Computed properties of Fe7Ni (R-3m)

This crystal was built from Fe7Co (R-3m) by replacing Co by Ni.

How was it computed?
Our DFT code relaxed the cell in r2SCAN, with our DFT code's soft PAW datasets, plane waves to 500 eV, Gaussian smearing of 0.1 eV. That geometry also served for PBEsol+SOC (VASP). A copy was also relaxed with PBEsol (our DFT code) and the machine-learned potential SevenNet-l3i5.

Computing times, on virtual CPUs of a shared AMD EPYC server
Method | k-points | One run
r2SCAN (our DFT code) | 10×10×10 | 3.1 min on 1 CPU
PBEsol (our DFT code) | 10×10×10 | 91 s on 1 CPU
PBEsol+SOC (VASP) | 10×10×10 | not given
SevenNet-l3i5 | n/a | under 1 s on 1 CPU
PBEsol+DMFT (w2dynamics) | 10×10×10 | not given
One run is the wall time to compute the 8-atom cell from scratch, at fixed geometry with those k-points, plus any analysis of its bands, orbitals and charges, which differs between methods. DMFT's k-points and times are for primitive cells, which can have fewer atoms, and one run covers its bands and all the iterations of its loop.

r2SCAN tends to overstate a metal's moments. The density of states is a broadened average over interpolated bands, and can be 20% or more from the value at the Fermi level itself. Bulk Fe7Ni was computed with parallel spins. At its relaxed geometry under PBEsol, the lower of two antiparallel starts ends about 25 meV per magnetic atom higher, and no other order was tried.

Where are the atoms?
Trigonal, R-3m (No. 166, hexagonal axes), with a = 4.039 Å, c = 19.737 Å
Fe 3a (0, 0, 0), 6c (0, 0, 0.1250), 6c (0, 0, 0.2503), 6c (0, 0, 0.3751)
Ni 3b (0, 0, 1/2)

What does the calculation predict?
Formation energy (eV/atom): r2SCAN gives −0.040, PBEsol gives 0.038, SevenNet-l3i5 gives −0.025
Spin moment per atom (μB): r2SCAN gives 2.47, PBEsol gives 2.14, PBEsol+SOC gives 2.30
Volume per atom (Å³): r2SCAN gives 11.62, PBEsol gives 10.99, SevenNet-l3i5 gives 11.82
Bulk modulus (GPa): PBEsol gives 179, SevenNet-l3i5 gives 154
Density of states at E_F (states/eV per atom): r2SCAN gives 0.46, PBEsol gives 1.22, PBEsol+SOC gives 1.01
Shear modulus (GPa): PBEsol gives 91, SevenNet-l3i5 gives 64

It has no band gap in r2SCAN, and the states at the Fermi level are mainly Fe d. Local-orbital PBEsol in the program CP2K has no result, as it didn't converge within the allowed steps. Dynamical mean-field theory (PBEsol+DMFT in w2dynamics; U = 6.6 eV and J = 0.82 eV on Fe d; U = 8.5 eV and J = 0.93 eV on Ni d) describes the paramagnet at 600 K. Such results depend on U and J. The paramagnet is a bad metal, in which d electrons of Fe scatter too strongly to form quasiparticles, so it has no mass enhancement. It has unscreened d moments of up to 2.1 μB.

What is known of its stability?
At 0 K, r2SCAN finds no imaginary vibration at the zone centre.